Relaxed structures: AgCuSb

In AgCuSb, a fraction x of the Sb atoms was replaced by Bi. Every composition used one cell of 12 atoms with 4 of these sites, and the atoms and the lattice relaxed.

AgCuSb (F-43m), relaxed in r2SCAN-L (VASP):
{"group": "F-43m", "cell": {"a": 6.202}, "sites": [["Ag", "4c", 0.25, 0.25, 0.25], ["Cu", "4a", 0, 0, 0], ["Sb", "4d", 0.25, 0.25, 0.75]]}

AgCuSb (F-43m), relaxed in HISS (our DFT code):
{"group": "F-43m", "cell": {"a": 6.173}, "sites": [["Ag", "4c", 0.25, 0.25, 0.25], ["Cu", "4a", 0, 0, 0], ["Sb", "4d", 0.25, 0.25, 0.75]]}

AgCuSb (F-43m), relaxed in LDA (SIESTA):
{"group": "F-43m", "cell": {"a": 6.066}, "sites": [["Ag", "4c", 0.25, 0.25, 0.25], ["Cu", "4a", 0, 0, 0], ["Sb", "4d", 0.25, 0.25, 0.75]]}

Ag4Cu4BiSb3 (P-43m), relaxed in PBEsol (our DFT code):
{"group": "P-43m", "cell": {"a": 6.144}, "sites": [["Ag", "1a", 0, 0, 0], ["Ag", "3c", 0, 0.5, 0.5], ["Bi", "1b", 0.5, 0.5, 0.5], ["Cu", "4e", 0.2439, 0.2439, 0.7561], ["Sb", "3d", 0, 0, 0.5]]}

Ag4Cu4BiSb3 (P-43m), relaxed in r2SCAN-L (VASP):
{"group": "P-43m", "cell": {"a": 6.243}, "sites": [["Ag", "1a", 0, 0, 0], ["Ag", "3c", 0, 0.5, 0.5], ["Bi", "1b", 0.5, 0.5, 0.5], ["Cu", "4e", 0.2437, 0.2437, 0.7563], ["Sb", "3d", 0, 0, 0.5]]}

Ag4Cu4BiSb3 (P-43m), relaxed in HISS (our DFT code):
{"group": "P-43m", "cell": {"a": 6.215}, "sites": [["Ag", "1a", 0, 0, 0], ["Ag", "3c", 0, 0.5, 0.5], ["Bi", "1b", 0.5, 0.5, 0.5], ["Cu", "4e", 0.2437, 0.2437, 0.7563], ["Sb", "3d", 0, 0, 0.5]]}

Ag4Cu4BiSb3 (P-43m), relaxed in HSE06 (our DFT code):
{"group": "P-43m", "cell": {"a": 6.228}, "sites": [["Ag", "1a", 0, 0, 0], ["Ag", "3c", 0, 0.5, 0.5], ["Bi", "1b", 0.5, 0.5, 0.5], ["Cu", "4e", 0.2437, 0.2437, 0.7563], ["Sb", "3d", 0, 0, 0.5]]}

Ag2Cu2BiSb (P-4m2), relaxed in r2SCAN (our DFT code):
{"group": "P-4m2", "cell": {"a": 4.43, "c": 6.187}, "sites": [["Ag", "1a", 0, 0, 0], ["Ag", "1c", 0.5, 0.5, 0.5], ["Bi", "1b", 0.5, 0.5, 0], ["Cu", "2g", 0, 0.5, 0.2636], ["Sb", "1d", 0, 0, 0.5]]}

Ag2Cu2BiSb (P-4m2), relaxed in PBEsol (our DFT code):
{"group": "P-4m2", "cell": {"a": 4.388, "c": 6.134}, "sites": [["Ag", "1a", 0, 0, 0], ["Ag", "1c", 0.5, 0.5, 0.5], ["Bi", "1b", 0.5, 0.5, 0], ["Cu", "2g", 0, 0.5, 0.2631], ["Sb", "1d", 0, 0, 0.5]]}

Ag2Cu2BiSb (P-4m2), relaxed in r2SCAN-L (VASP):
{"group": "P-4m2", "cell": {"a": 4.453, "c": 6.247}, "sites": [["Ag", "1a", 0, 0, 0], ["Ag", "1c", 0.5, 0.5, 0.5], ["Bi", "1b", 0.5, 0.5, 0], ["Cu", "2g", 0, 0.5, 0.2646], ["Sb", "1d", 0, 0, 0.5]]}

Ag2Cu2BiSb (P-4m2), relaxed in HISS (our DFT code):
{"group": "P-4m2", "cell": {"a": 4.455, "c": 6.162}, "sites": [["Ag", "1a", 0, 0, 0], ["Ag", "1c", 0.5, 0.5, 0.5], ["Bi", "1b", 0.5, 0.5, 0], ["Cu", "2g", 0, 0.5, 0.2634], ["Sb", "1d", 0, 0, 0.5]]}

Ag2Cu2BiSb (P-4m2), relaxed in HSE06 (our DFT code):
{"group": "P-4m2", "cell": {"a": 4.462, "c": 6.18}, "sites": [["Ag", "1a", 0, 0, 0], ["Ag", "1c", 0.5, 0.5, 0.5], ["Bi", "1b", 0.5, 0.5, 0], ["Cu", "2g", 0, 0.5, 0.2633], ["Sb", "1d", 0, 0, 0.5]]}

Ag2Cu2BiSb (P-4m2), relaxed in LDA (SIESTA):
{"group": "P-4m2", "cell": {"a": 4.363, "c": 6.091}, "sites": [["Ag", "1a", 0, 0, 0], ["Ag", "1c", 0.5, 0.5, 0.5], ["Bi", "1b", 0.5, 0.5, 0], ["Cu", "2g", 0, 0.5, 0.2629], ["Sb", "1d", 0, 0, 0.5]]}

Ag4Cu4Bi3Sb (P-43m), relaxed in PBEsol (our DFT code):
{"group": "P-43m", "cell": {"a": 6.219}, "sites": [["Ag", "1b", 0.5, 0.5, 0.5], ["Ag", "3d", 0, 0, 0.5], ["Bi", "3c", 0, 0.5, 0.5], ["Cu", "4e", 0.2432, 0.2432, 0.2432], ["Sb", "1a", 0, 0, 0]]}

Ag4Cu4Bi3Sb (P-43m), relaxed in r2SCAN-L (VASP):
{"group": "P-43m", "cell": {"a": 6.318}, "sites": [["Ag", "1b", 0.5, 0.5, 0.5], ["Ag", "3d", 0, 0, 0.5], ["Bi", "3c", 0, 0.5, 0.5], ["Cu", "4e", 0.2426, 0.2426, 0.2426], ["Sb", "1a", 0, 0, 0]]}

Ag4Cu4Bi3Sb (P-43m), relaxed in HISS (our DFT code):
{"group": "P-43m", "cell": {"a": 6.293}, "sites": [["Ag", "1b", 0.5, 0.5, 0.5], ["Ag", "3d", 0, 0, 0.5], ["Bi", "3c", 0, 0.5, 0.5], ["Cu", "4e", 0.243, 0.243, 0.243], ["Sb", "1a", 0, 0, 0]]}

Ag4Cu4Bi3Sb (P-43m), relaxed in HSE06 (our DFT code):
{"group": "P-43m", "cell": {"a": 6.305}, "sites": [["Ag", "1b", 0.5, 0.5, 0.5], ["Ag", "3d", 0, 0, 0.5], ["Bi", "3c", 0, 0.5, 0.5], ["Cu", "4e", 0.2431, 0.2431, 0.2431], ["Sb", "1a", 0, 0, 0]]}

AgCuBi (F-43m), relaxed in r2SCAN (our DFT code):
{"group": "F-43m", "cell": {"a": 6.313}, "sites": [["Ag", "4c", 0.25, 0.25, 0.25], ["Bi", "4d", 0.25, 0.25, 0.75], ["Cu", "4a", 0, 0, 0]]}

AgCuBi (F-43m), relaxed in PBEsol (our DFT code):
{"group": "F-43m", "cell": {"a": 6.256}, "sites": [["Ag", "4c", 0.25, 0.25, 0.25], ["Bi", "4d", 0.25, 0.25, 0.75], ["Cu", "4a", 0, 0, 0]]}

AgCuBi (F-43m), relaxed in r2SCAN-L (VASP):
{"group": "F-43m", "cell": {"a": 6.356}, "sites": [["Ag", "4c", 0.25, 0.25, 0.25], ["Bi", "4d", 0.25, 0.25, 0.75], ["Cu", "4a", 0, 0, 0]]}

AgCuBi (F-43m), relaxed in HISS (our DFT code):
{"group": "F-43m", "cell": {"a": 6.329}, "sites": [["Ag", "4c", 0.25, 0.25, 0.25], ["Bi", "4d", 0.25, 0.25, 0.75], ["Cu", "4a", 0, 0, 0]]}

AgCuBi (F-43m), relaxed in HSE06 (our DFT code):
{"group": "F-43m", "cell": {"a": 6.342}, "sites": [["Ag", "4c", 0.25, 0.25, 0.25], ["Bi", "4d", 0.25, 0.25, 0.75], ["Cu", "4a", 0, 0, 0]]}
